Relaxed structures: Pt4PdCu7

The amount of Cd in Pt4PdCu7 was varied, by putting it in place of one Cu atom (site 1 of 4) in cells of 48 and 12 atoms. In each cell the atoms and the lattice relaxed.

Pt4PdCu7 (P-3m1), relaxed in SCAN (VASP):
{"group": "P-3m1", "cell": {"a": 2.666, "c": 25.19}, "sites": [["Cu", "1b", 0, 0, 0.5], ["Cu", "2c", 0, 0, 0.2535], ["Cu", "2d", "1/3", "2/3", 0.6694], ["Cu", "2d", "1/3", "2/3", 0.9164], ["Pd", "1a", 0, 0, 0], ["Pt", "2d", "1/3", "2/3", 0.1686], ["Pt", "2d", "1/3", "2/3", 0.4155]]}

Cd substituting for Cu (site 1 of 4) in Pt4PdCu7 (P-3m1), 3.57% Cd, relaxed in r2SCAN (our DFT code):
{"group": "P-3m1", "cell": {"a": 5.408, "c": 25.428}, "sites": [["Cd", "1b", 0, 0, 0.5], ["Cu", "2c", 0, 0, 0.2518], ["Cu", "2d", "1/3", "2/3", 0.0829], ["Cu", "2d", "1/3", "2/3", 0.3269], ["Cu", "3f", 0, 0.5, 0.5], ["Cu", "6i", 0.0011, 0.5005, 0.7487], ["Cu", "6i", 0.1666, 0.3331, 0.9172], ["Cu", "6i", 0.1681, 0.3361, 0.672], ["Pd", "1a", 0, 0, 0], ["Pd", "3e", 0, 0.5, 0], ["Pt", "2d", "1/3", "2/3", 0.5856], ["Pt", "2d", "1/3", "2/3", 0.8331], ["Pt", "6i", 0.1666, 0.3332, 0.1671], ["Pt", "6i", 0.1684, 0.3367, 0.4117]]}

Cd substituting for Cu (site 1 of 4) in Pt4PdCu7 (P-3m1), 3.57% Cd, relaxed in PBEsol (our DFT code):
{"group": "P-3m1", "cell": {"a": 5.373, "c": 25.35}, "sites": [["Cd", "1b", 0, 0, 0.5], ["Cu", "2c", 0, 0, 0.2517], ["Cu", "2d", "1/3", "2/3", 0.0829], ["Cu", "2d", "1/3", "2/3", 0.3271], ["Cu", "3f", 0, 0.5, 0.5], ["Cu", "6i", 0.001, 0.5005, 0.7488], ["Cu", "6i", 0.1666, 0.3332, 0.9172], ["Cu", "6i", 0.168, 0.336, 0.6719], ["Pd", "1a", 0, 0, 0], ["Pd", "3e", 0, 0.5, 0], ["Pt", "2d", "1/3", "2/3", 0.5856], ["Pt", "2d", "1/3", "2/3", 0.8331], ["Pt", "6i", 0.1666, 0.3332, 0.1671], ["Pt", "6i", 0.1683, 0.3366, 0.4117]]}

Cd substituting for Cu (site 1 of 4) in Pt4PdCu7 (P-3m1), 3.57% Cd, relaxed in HSE12s (our DFT code):
{"group": "P-3m1", "cell": {"a": 5.418, "c": 25.737}, "sites": [["Cd", "1b", 0, 0, 0.5], ["Cu", "2c", 0, 0, 0.2508], ["Cu", "2d", "1/3", "2/3", 0.0828], ["Cu", "2d", "1/3", "2/3", 0.3282], ["Cu", "3f", 0, 0.5, 0.5], ["Cu", "6i", 0.0008, 0.5004, 0.7496], ["Cu", "6i", 0.1666, 0.3332, 0.9173], ["Cu", "6i", 0.1676, 0.3353, 0.6709], ["Pd", "1a", 0, 0, 0], ["Pd", "3e", 0, 0.5, 0], ["Pt", "2d", "1/3", "2/3", 0.5854], ["Pt", "2d", "1/3", "2/3", 0.8335], ["Pt", "6i", 0.1666, 0.3332, 0.1667], ["Pt", "6i", 0.1682, 0.3364, 0.4127]]}

Cd substituting for Cu (site 1 of 4) in Pt4PdCu7 (P-3m1), 3.57% Cd, relaxed in HSE06 (our DFT code):
{"group": "P-3m1", "cell": {"a": 5.417, "c": 25.695}, "sites": [["Cd", "1b", 0, 0, 0.5], ["Cu", "2c", 0, 0, 0.251], ["Cu", "2d", "1/3", "2/3", 0.0828], ["Cu", "2d", "1/3", "2/3", 0.3279], ["Cu", "3f", 0, 0.5, 0.5], ["Cu", "6i", 0.0008, 0.5004, 0.7493], ["Cu", "6i", 0.1666, 0.3332, 0.9172], ["Cu", "6i", 0.1677, 0.3354, 0.6712], ["Pd", "1a", 0, 0, 0], ["Pd", "3e", 0, 0.5, 0], ["Pt", "2d", "1/3", "2/3", 0.5855], ["Pt", "2d", "1/3", "2/3", 0.8333], ["Pt", "6i", 0.1666, 0.3332, 0.1668], ["Pt", "6i", 0.1683, 0.3365, 0.4124]]}

Cd substituting for Cu (site 1 of 4) in Pt4PdCu7 (P-3m1), 14.3% Cd, relaxed in r2SCAN (our DFT code):
12
Lattice="2.735 0 0 -1.3675 2.3686 0 0 0 25.6794" pbc="T T T"
Pd 0 0 0
Cu 1.368 0.79 2.085
Pt 0 1.579 4.206
Cu 0 0 6.333
Cu 1.368 0.79 8.252
Pt 0 1.579 10.385
Cd 0 0 12.84
Pt 1.368 0.79 15.295
Cu 0 1.579 17.427
Cu 0 0 19.346
Pt 1.368 0.79 21.473
Cu 0 1.579 23.594

Cd substituting for Cu (site 1 of 4) in Pt4PdCu7 (P-3m1), 14.3% Cd, relaxed in PBEsol (our DFT code):
12
Lattice="2.7152 0 0 -1.3576 2.3514 0 0 0 25.6121" pbc="T T T"
Pd 0 0 0
Cu 1.358 0.784 2.08
Pt 0 1.568 4.196
Cu 0 0 6.316
Cu 1.358 0.784 8.236
Pt 0 1.568 10.363
Cd 0 0 12.806
Pt 1.358 0.784 15.249
Cu 0 1.568 17.376
Cu 0 0 19.296
Pt 1.358 0.784 21.416
Cu 0 1.568 23.532

Cd substituting for Cu (site 1 of 4) in Pt4PdCu7 (P-3m1), 14.3% Cd, relaxed in LDA (Quantum ESPRESSO):
12
Lattice="2.6915 0 0 -1.3458 2.3309 0 0 0 25.2955" pbc="T T T"
Pd 0 0 0
Cu 1.346 0.777 2.053
Pt 0 1.554 4.143
Cu 0 0 6.237
Cu 1.346 0.777 8.119
Pt 0 1.554 10.219
Cd 0 0 12.648
Pt 1.346 0.777 15.076
Cu 0 1.554 17.176
Cu 0 0 19.058
Pt 1.346 0.777 21.153
Cu 0 1.554 23.243

Cd substituting for Cu (site 1 of 4) in Pt4PdCu7 (P-3m1), 14.3% Cd, relaxed in SCAN (VASP):
12
Lattice="2.7023 0 0 -1.3512 2.3403 0 0 0 25.6975" pbc="T T T"
Pd 0 0 0
Cu 1.351 0.78 2.091
Pt 0 1.56 4.205
Cu 0 0 6.324
Cu 1.351 0.78 8.244
Pt 0 1.56 10.364
Cd 0 0 12.849
Pt 1.351 0.78 15.333
Cu 0 1.56 17.454
Cu 0 0 19.374
Pt 1.351 0.78 21.493
Cu 0 1.56 23.607

Cd substituting for Cu (site 1 of 4) in Pt4PdCu7 (P-3m1), 14.3% Cd, relaxed in HSE12s (our DFT code):
12
Lattice="2.7498 0 0 -1.3749 2.3814 0 0 0 25.827" pbc="T T T"
Pd 0 0 0
Cu 1.375 0.794 2.102
Pt 0 1.588 4.236
Cu 0 0 6.364
Cu 1.375 0.794 8.365
Pt 0 1.588 10.509
Cd 0 0 12.914
Pt 1.375 0.794 15.318
Cu 0 1.588 17.462
Cu 0 0 19.463
Pt 1.375 0.794 21.591
Cu 0 1.588 23.725

Cd substituting for Cu (site 1 of 4) in Pt4PdCu7 (P-3m1), 14.3% Cd, relaxed in HSE06 (our DFT code):
12
Lattice="2.7496 0 0 -1.3748 2.3812 0 0 0 25.7692" pbc="T T T"
Pd 0 0 0
Cu 1.375 0.794 2.097
Pt 0 1.587 4.227
Cu 0 0 6.352
Cu 1.375 0.794 8.331
Pt 0 1.587 10.471
Cd 0 0 12.885
Pt 1.375 0.794 15.298
Cu 0 1.587 17.438
Cu 0 0 19.417
Pt 1.375 0.794 21.542
Cu 0 1.587 23.672
